HoFe3Ge2 (P6/mmm)

The starting structure is that of LaRh3Si2 (Imma), with La replaced by Ho, Rh replaced by Fe, and Si replaced by Ge.

Method
VASP relaxed the atoms and the lattice in PBE, with PBE PAW potentials (Fe_pv, Ge_d, Ho_3), a 520 eV cutoff, Gaussian smearing of 0.1 eV and 5×4×3 k-points along the computed cell's own vectors. The spins are collinear and spin–orbit coupling is left out, so no moment has an orbital part. An atom's moment is the part within a sphere round it, so the atoms' moments needn't add up to the cell's. In a test, such moments on V to Ni lay typically 0.2 to 0.4 μB from measured ordered moments. In a test, a search of spin orders like the one below ended with antiparallel spins for three in four known antiferromagnets, and with parallel ones for seven in eight ferromagnets.

Computing times, on virtual CPUs of a shared Intel Xeon server
Method | k-points | Work | Runs | Total CPU time
PBE (VASP) | 5×4×3 | 1 cell of 24 atoms, relaxed | 9 | 9.7 h
A total includes any relaxation, mostly from another method's geometry, and further runs for band edges, spin states, other properties or references, whose cells and meshes can differ.

The 4f electrons of Ho are frozen in the core, as in Ho³⁺, so no computed moment includes theirs. By Hund's rules the free ion has 10 μB, from spin and orbit together, and a crystal's field can lower that. The PBE formation energy is against the pure elements, each relaxed by the same method, and has no fitted corrections. In a test on known compounds, such values lay typically 0.05 eV per atom from measured enthalpies, and over 0.18 in one case of ten. It doesn't show whether the crystal is stable against other compounds.

Results
Property | Method and value
Net spin moment of the 24-atom cell, without the 4f electrons of Ho | PBE gives 0.00 μB
Formation energy | PBE gives −0.358 eV/atom
Volume | PBE gives 15.13 Å³ per atom

In PBE the state given has antiparallel spins that cancel, and no gap or one of under 0.1 eV. Its spins started with sizes of 3 μB on Fe. The cell was doubled to hold this order. The crystal was first relaxed from a start with parallel spins, and two other patterns of signs were then tried at that geometry. The lower lay 43 meV per atom of Fe below the first state, so it was relaxed in its turn and is the one given. The first had parallel spins, with a net moment of 17.52 μB for this cell. An order that wasn't tried may lie lower. The relaxation kept the symmetry of the atoms and their starting spins. Any distortions of under 0.02 Å were then averaged out. The crystal started in the space group Imma and ended in P6/mmm. That change may belong to this one state at 0 K, and need not be seen in a sample.

Structure
The crystal is hexagonal (P6/mmm). Its 24-atom cell in POSCAR format:
HoFe3Ge2
1.0
0 0 -5.2086
7.7278 0 0
0 -9.0216 0
Fe Ge Ho
12 8 4
Direct
0 0.25 0.5
0 0.25 0
0.5 0.25 0
0 0.75 0
0.75 0.75 0.75
0.75 0.25 0.75
0.5 0.75 0
0.5 0.75 0.5
0 0.75 0.5
0.5 0.25 0.5
0.25 0.25 0.25
0.25 0.75 0.25
0.75 0 0.9167
0.75 0.5 0.5833
0.75 0.5 0.9167
0.75 0 0.5833
0.25 0.5 0.4167
0.25 0 0.0833
0.25 0 0.4167
0.25 0.5 0.0833
0.75 0.5 0.25
0.75 0 0.25
0.25 0 0.75
0.25 0.5 0.75

Spin moments in μB, without the 4f electrons of Ho, in the same order of atoms:
PBE: 1.88 1.88 1.88 −1.88 −1.89 1.89 −1.88 −1.88 −1.88 1.88 1.89 −1.89 0.00 0.00 0.00 0.00 0.00 0.00 0.00 0.00 0.00 0.00 0.00 0.00